Hexagonal Sc2InN from first principles

The starting structure is a calculated one, made by putting other elements into a structure from the Materials Project or the Crystallography Open Database and relaxing it with the learned potential PET-OMat.

We optimised the atoms and lattice with plane-wave r2SCAN in our DFT code, keeping the symmetry. We then ran the hybrid HSE06 (our DFT code) on the result. For comparison we relaxed it with PBEsol (our DFT code) and the machine-learned potential PET-MAD-S 1.6.

Computing times, on virtual CPUs of a shared AMD EPYC server
Method | k-points | One run
r2SCAN (our DFT code) | 12×12×2 | 37 s on 1 CPU
r2SCAN (VASP) | 12×12×2 | not given
PBEsol (our DFT code) | 12×12×2 | 25 s on 1 CPU
r2SCAN+SOC (our DFT code) | 12×12×2 | 88 s on 1 CPU
HSE06 (our DFT code) | 11×11×2 | 58 s on 4 CPUs
PET-MAD-S 1.6 | n/a | under 1 s on 1 CPU
One run is the wall time to compute the 8-atom cell from scratch, at fixed geometry with those k-points, plus any analysis of its bands, orbitals and charges, which differs between methods.

HSE06 tends to make a metal's bands too wide and its moments too large, so a GGA is often nearer to measurement. The density of states is a broadened average over interpolated bands, and can be 20% or more from the value at the Fermi level itself.

data_Sc2InN
_symmetry_space_group_name_H-M 'P63/mmc'
_symmetry_Int_Tables_number 194
_cell_length_a 3.267
_cell_length_b 3.267
_cell_length_c 14.835
_cell_angle_alpha 90
_cell_angle_beta 90
_cell_angle_gamma 120
loop_
_atom_site_label
_atom_site_fract_x
_atom_site_fract_y
_atom_site_fract_z
N1 0 0 0
Sc1 0.6667 0.3333 0.0808
In1 0.3333 0.6667 0.25

Formation energy (eV/atom): r2SCAN gives −1.351, PBEsol gives −1.293, PET-MAD-S 1.6 gives −1.352
Volume per atom (Å³): r2SCAN gives 17.14, PBEsol gives 16.73, PET-MAD-S 1.6 gives 16.97
Bulk modulus (GPa): PBEsol gives 108, PET-MAD-S 1.6 gives 89
Density of states at E_F (states/eV per atom): r2SCAN gives 0.53, HSE06 gives 0.44, PBEsol gives 0.56
Shear modulus (GPa): PBEsol gives 71, PET-MAD-S 1.6 gives 76
Debye temperature from elasticity (K): PBEsol gives 466, PET-MAD-S 1.6 gives 479

It has no band gap in r2SCAN, and the states at the Fermi level are mainly Sc d. It has none in HSE06 either.

At 0 K, PBEsol finds no imaginary vibration at the zone centre.